Computed properties of NbSn2PtTe8 (P2/m)

NbSn2PtTe8 was modelled from NbSn2PtS8 (P2/m; itself made from SnS2 by substitution) by replacing S by Te.

How was it computed?
Structure relaxed by r2SCAN+D3(BJ) in the program VASP. Also run on that structure: the hybrid HSE06+D3(BJ) (VASP). Relaxed separately: rev-vdW-DF2 (VASP).

Computing times, on virtual CPUs of a shared AMD EPYC server
Method | k-points | One run
r2SCAN+D3(BJ) (VASP) | 5×4×5 | not given
r2SCAN+D3(BJ) (GPAW) | 5×4×5 | 6.8 min on 8 CPUs
rev-vdW-DF2 (VASP) | 5×4×5 | not given
MS1 (VASP) | 5×4×5 | not given
LAK (VASP) | 5×4×5 | not given
HSE06+D3(BJ) (VASP) | 6×4×6 | not given
One run is the wall time to compute the 12-atom cell from scratch, at fixed geometry with those k-points, plus any analysis of its bands, orbitals and charges, which differs between methods. HSE06+D3(BJ) (VASP) takes its exact exchange from every second k-point along each axis.

A machine-learned potential finds that this structure, once disturbed, distorts and gains at least 13 meV per atom. HSE06+D3(BJ) tends to make a metal's bands too wide and its moments too large, so a GGA is often nearer to measurement. The density of states is a broadened average over interpolated bands, and can be 20% or more from the value at the Fermi level itself.

What does the calculation predict?
Property | Method and value
Formation energy (eV/atom) | r2SCAN+D3(BJ) gives −0.248, rev-vdW-DF2 gives −0.203
Volume per atom (Å³) | r2SCAN+D3(BJ) gives 29.79, rev-vdW-DF2 gives 29.39
Density of states within 0.4 eV of E_F (states/eV per atom) | r2SCAN+D3(BJ) gives 0.51, HSE06+D3(BJ) gives 0.34, rev-vdW-DF2 gives 0.62

It has no band gap in r2SCAN+D3(BJ), and the states at the Fermi level are mainly Te p and Nb d. It has none in HSE06+D3(BJ) either.

Where are the atoms?
data_NbSn2PtTe8
_symmetry_space_group_name_H-M 'P2/m'
_symmetry_Int_Tables_number 10
_cell_length_a 6.093
_cell_length_b 8.085
_cell_length_c 7.258
_cell_angle_alpha 90
_cell_angle_beta 90.43
_cell_angle_gamma 90
loop_
_atom_site_label
_atom_site_fract_x
_atom_site_fract_y
_atom_site_fract_z
Te1 0.2595 0 0.3014
Te2 0.747 0.2451 0.1489
Te3 0.2765 0.5 0.3108
Nb1 0 0.5 0
Sn1 0 0.2493 0.5
Pt1 0 0 0